Relaxed structures: Y2Sc3N5

Biaxial strain was applied to Y2Sc3N5 in the (001) plane. Positive strain is tensile. Indices refer to the conventional cell of the ordered crystal (C2/m). On the cubic axes of the simpler crystal in which Sc and Y aren't told apart, (001) is of the type {210}. The atoms and the rest of the lattice relaxed, so that the only stress is the imposed one.

Y2Sc3N5 (C2/m), relaxed in PBEsol (VASP):
{"group": "C2/m", "cell": {"a": 10.329, "b": 4.655, "c": 7.316, "beta": 134.81}, "sites": [["N", "2a", 0, 0, 0], ["N", "4i", 0.1054, 0.5, 0.8175], ["N", "4i", 0.1967, 0, 0.6057], ["Sc", "2b", 0, 0.5, 0], ["Sc", "4i", 0.1043, 0, 0.8057], ["Y", "4i", 0.2001, 0.5, 0.6016]]}

Y2Sc3N5 (C2/m), -1.5% biaxial strain in the (001) plane, relaxed in PBEsol (VASP):
{"group": "C2/m", "cell": {"a": 10.174, "b": 4.585, "c": 7.295, "beta": 134.18}, "sites": [["N", "2a", 0, 0, 0], ["N", "4i", 0.1052, 0.5, 0.8176], ["N", "4i", 0.197, 0, 0.6066], ["Sc", "2b", 0, 0.5, 0], ["Sc", "4i", 0.1047, 0, 0.8071], ["Y", "4i", 0.2001, 0.5, 0.6017]]}

Y2Sc3N5 (C2/m), -0.75% biaxial strain in the (001) plane, relaxed in PBEsol (VASP):
{"group": "C2/m", "cell": {"a": 10.251, "b": 4.62, "c": 7.304, "beta": 134.49}, "sites": [["N", "2a", 0, 0, 0], ["N", "4i", 0.1053, 0.5, 0.8176], ["N", "4i", 0.1968, 0, 0.6061], ["Sc", "2b", 0, 0.5, 0], ["Sc", "4i", 0.1045, 0, 0.8064], ["Y", "4i", 0.2001, 0.5, 0.6016]]}

Y2Sc3N5 (C2/m), +0.75% biaxial strain in the (001) plane, relaxed in PBEsol (VASP):
{"group": "C2/m", "cell": {"a": 10.342, "b": 4.69, "c": 7.331, "beta": 134.79}, "sites": [["N", "2a", 0, 0, 0], ["N", "4i", 0.1056, 0.5, 0.3937], ["N", "4i", 0.1967, 0, 0.7879], ["Sc", "2b", 0, 0.5, 0], ["Sc", "4i", 0.1042, 0, 0.4034], ["Y", "4i", 0.2001, 0.5, 0.7987]]}

Y2Sc3N5 (C2/m), +1.5% biaxial strain in the (001) plane, relaxed in PBEsol (VASP):
{"group": "C2/m", "cell": {"a": 10.306, "b": 4.725, "c": 7.348, "beta": 134.49}, "sites": [["N", "2a", 0, 0, 0], ["N", "4i", 0.1058, 0.5, 0.394], ["N", "4i", 0.1967, 0, 0.7881], ["Sc", "2b", 0, 0.5, 0], ["Sc", "4i", 0.1042, 0, 0.4039], ["Y", "4i", 0.2001, 0.5, 0.7987]]}

Y2Sc3N5 (C2/m), +1.5% biaxial strain in the (001) plane, other dimensions held, relaxed in PBEsol (VASP):
{"group": "C2/m", "cell": {"a": 10.381, "b": 4.725, "c": 7.371, "beta": 134.67}, "sites": [["N", "2a", 0, 0, 0], ["N", "4i", 0.1057, 0.5, 0.394], ["N", "4i", 0.1969, 0, 0.7881], ["Sc", "2b", 0, 0.5, 0], ["Sc", "4i", 0.1047, 0, 0.4042], ["Y", "4i", 0.2003, 0.5, 0.7989]]}
